Relaxed structures: Hf2Si2PI

One point defect at a time was put into Hf2Si2PI: Si vacancy; Si-on-P antisite; Hf vacancy (next to 4 I and 4 Si). The perfect cell has 24 atoms. Its lattice was held, and the atoms relaxed.

A neutral Si vacancy in Hf2Si2PI (P4mm), 24-atom cell, relaxed in PBEsol (VASP):
{"group": "Imm2", "cell": {"a": 7.121, "b": 7.121, "c": 17.708}, "sites": [["Hf", "4c", 0.2431, 0.5, 0.6395], ["Hf", "4c", 0.2478, 0, 0.6396], ["Hf", "4d", 0, 0.2515, 0.8758], ["Hf", "4d", 0, 0.2574, 0.3762], ["I", "4d", 0, 0.2482, 0.0585], ["I", "4d", 0, 0.2506, 0.555], ["P", "4c", 0.2458, 0, 0.4175], ["P", "4c", 0.2485, 0, 0.9196], ["Si", "2a", 0, 0, 0.7548], ["Si", "2b", 0, 0.5, 0.2546], ["Si", "2b", 0, 0.5, 0.7551], ["Si", "8e", 0.2446, 0.2445, 0.2544]]}

A neutral Si-on-P antisite in Hf2Si2PI (P4mm), 24-atom cell, relaxed in PBEsol (VASP):
{"group": "I4mm", "cell": {"a": 7.121, "c": 17.708}, "sites": [["Hf", "2a", 0, 0, 0.3883], ["Hf", "2a", 0, 0, 0.8897], ["Hf", "4b", 0, 0.5, 0.3885], ["Hf", "8c", 0.2456, 0.2456, 0.6255], ["I", "8c", 0.2489, 0.2489, 0.3053], ["P", "2a", 0, 0, 0.6753], ["P", "4b", 0, 0.5, 0.1711], ["Si", "2a", 0, 0, 0.1671], ["Si", "8d", 0, 0.2494, 0.0052], ["Si", "8d", 0, 0.2501, 0.5041]]}

A neutral Hf vacancy (next to 4 I and 4 Si) in Hf2Si2PI (P4mm), 24-atom cell, relaxed in PBEsol (VASP):
{"group": "I4mm", "cell": {"a": 7.121, "c": 17.708}, "sites": [["Hf", "2a", 0, 0, 0.8872], ["Hf", "4b", 0, 0.5, 0.3875], ["Hf", "8c", 0.2484, 0.2484, 0.6273], ["I", "8c", 0.2474, 0.2474, 0.3089], ["P", "2a", 0, 0, 0.1619], ["P", "2a", 0, 0, 0.6648], ["P", "4b", 0, 0.5, 0.1752], ["Si", "8d", 0, 0.2477, 0.5018], ["Si", "8d", 0, 0.252, 0.005]]}
